Relaxed structures: CuBiSeTe

In CuBiSeTe, every Bi atom was replaced by As or Sb. Each began in the structure of CuBiSeTe, and the atoms and the lattice relaxed within its symmetry.

CuBiSeTe (R-3m), relaxed in r2SCAN+D3(BJ) (VASP):
{"group": "R-3m", "cell": {"a": 4.212, "c": 41.471}, "sites": [["Bi", "6c", 0, 0, 0.0956], ["Cu", "6c", 0, 0, 0.3145], ["Se", "6c", 0, 0, 0.2022], ["Te", "6c", 0, 0, 0.3768]]}

CuBiSeTe (R-3m), relaxed in rev-vdW-DF2 (VASP):
{"group": "R-3m", "cell": {"a": 4.243, "c": 41.581}, "sites": [["Bi", "6c", 0, 0, 0.0961], ["Cu", "6c", 0, 0, 0.3144], ["Se", "6c", 0, 0, 0.2013], ["Te", "6c", 0, 0, 0.3772]]}

CuAsSeTe (R-3m), relaxed in rev-vdW-DF2 (VASP):
{"group": "R-3m", "cell": {"a": 4.016, "c": 39.718}, "sites": [["As", "6c", 0, 0, 0.097], ["Cu", "6c", 0, 0, 0.3165], ["Se", "6c", 0, 0, 0.2032], ["Te", "6c", 0, 0, 0.3822]]}

CuSbSeTe (R-3m), relaxed in rev-vdW-DF2 (VASP):
{"group": "R-3m", "cell": {"a": 4.174, "c": 41.07}, "sites": [["Cu", "6c", 0, 0, 0.3151], ["Sb", "6c", 0, 0, 0.0961], ["Se", "6c", 0, 0, 0.2018], ["Te", "6c", 0, 0, 0.3786]]}
